Orthorhombic LaLuNiCu from first principles

This crystal was modelled from LaYNiCu (Amm2) by replacing Y by Lu.

Our DFT code relaxed the cell in r2SCAN, with our DFT code's soft PAW datasets, plane waves to 500 eV, Gaussian smearing of 0.1 eV. A copy was also relaxed with PBEsol (our DFT code).

Computing times, on virtual CPUs of a shared AMD EPYC server
Method | k-points | One run
r2SCAN (our DFT code) | 9×11×11 | 2 min on 1 CPU
PBEsol (our DFT code) | 9×11×11 | 64 s on 1 CPU
v2-sregTM (VASP) | 9×11×11 | not given
SCAN (VASP) | 9×11×11 | not given
HSE06 (our DFT code) | 7×9×9 | 76 s on 6 CPUs
One run is the wall time to compute the 4-atom cell from scratch, at fixed geometry with those k-points, plus any analysis of its bands, orbitals and charges, which differs between methods.

The properties listed below are for a state with no moment on Ni. The plasma energy is the unscreened one, from the bands' slopes on the Fermi surface, which was sampled on a fine grid of its own, and not on the k-mesh. It is not the plasmon's energy, which is shifted by transitions between bands. Among metals that have been measured, Drude fits to optical data mostly come within 10% of such values for simple and noble metals. They are up to about 40% lower for transition metals and their compounds, and lower still for strongly correlated ones. The mean over directions is a root mean square. The resistivity is only the part that phonons cause in a perfect, ordered crystal, by the Boltzmann equation with harmonic phonons and no thermal expansion. In tests, half of 74 compounds measured 1.1 to 2 times r2SCAN's value, or 1.2 to 2.1 times PBEsol's, in part from their defects. A quarter measured more, carbides often several times as much, and a few about a third less than was computed. The mean over directions is the inverse of the mean conductivity, and is near a polycrystal's value.

data_LaLuNiCu
_symmetry_space_group_name_H-M 'Amm2'
_symmetry_Int_Tables_number 38
_cell_length_a 4.356
_cell_length_b 3.754
_cell_length_c 10.492
_cell_angle_alpha 90
_cell_angle_beta 90
_cell_angle_gamma 90
loop_
_atom_site_label
_atom_site_fract_x
_atom_site_fract_y
_atom_site_fract_z
Ni1 0.5 0 0.5753
Cu1 0 0 0.7136
Lu1 0.5 0 0.2717
La1 0 0 0.9976

At 0 K, r2SCAN finds no imaginary vibration in a supercell of 192 atoms.

Formation energy (eV/atom): r2SCAN gives −0.262, PBEsol gives −0.262
Volume per atom (Å³): r2SCAN gives 21.45, PBEsol gives 20.66
Resistivity from phonons at 300 K (mean over directions), in μΩ cm: r2SCAN gives 47.3, PBEsol gives 43.3
Drude plasma energy (mean over directions), in eV: r2SCAN gives 3.83, PBEsol gives 3.87

It has no band gap in r2SCAN. It has none in HSE06 either.